V3Ag (Pm-3m)

This crystal was derived from V3Au (Pm-3m) by replacing Au by Ag.

Method
r2SCAN: meta-GGA DFT (VASP), gave the structure
PBEsol: plane-wave DFT (GPAW), relaxed for itself
PET-OMAD-S: machine-learned potential, relaxed for itself
LDA: plane-wave DFT (VASP), relaxed for itself

Computing times, on virtual CPUs of a shared Intel Xeon server
Method | k-points | One run
r2SCAN (VASP) | 10×10×10 | not given
r2SCAN (GPAW) | 10×10×10 | 2 min on 2 CPUs
PBEsol (GPAW) | 10×10×10 | 38 s on 2 CPUs
LDA (VASP) | 10×10×10 | not given
LAK (VASP) | 10×10×10 | not given
PET-OMAD-S | n/a | under 1 s on 1 CPU
One run is the wall time to compute the 4-atom cell from scratch, at fixed geometry with those k-points, plus any analysis of its bands, orbitals and charges, which differs between methods.

A machine-learned potential finds that this structure, once disturbed, distorts and gains at least 27 meV per atom. The Fermi velocity is from interpolated bands, which at times puts it 10 to 20% too low. The density of states is a broadened average over interpolated bands, and can be 20% or more from the value at the Fermi level itself.

Structure
The crystal is cubic (Pm-3m). Its primitive cell in fractional coordinates:
a, b, c = 3.854, 3.854, 3.854 Å; α, β, γ = 90°, 90°, 90°
V 0 0.5 0.5
V 0.5 0.5 0
V 0.5 0 0.5
Ag 0 0 0

Properties
Property | r2SCAN | PBEsol | PET-OMAD-S | LDA
Formation energy (eV/atom) | 0.383 | 0.328 | 0.356 | 0.342
Volume per atom (Å³) | 14.31 | 14.03 | 13.91 | 13.57
Bulk modulus (GPa) | n/a | n/a | 164 | n/a
Density of states at E_F (states/eV per atom) | 1.64 | 1.65 | n/a | 1.60
Highest phonon at Γ (cm⁻¹) | n/a | n/a | 279 | 283
Mean Fermi velocity (10⁵ m/s) | 2.4 | 2.4 | n/a | 2.5

It has no band gap in r2SCAN, and the states at the Fermi level are mainly V d.

Stability
At 0 K, LDA finds no imaginary vibration at the zone centre, though PET-OMAD-S finds it unstable, with imaginary vibration in a supercell of 32 atoms (down to 127i cm⁻¹). In r2SCAN it is unstable against its elements.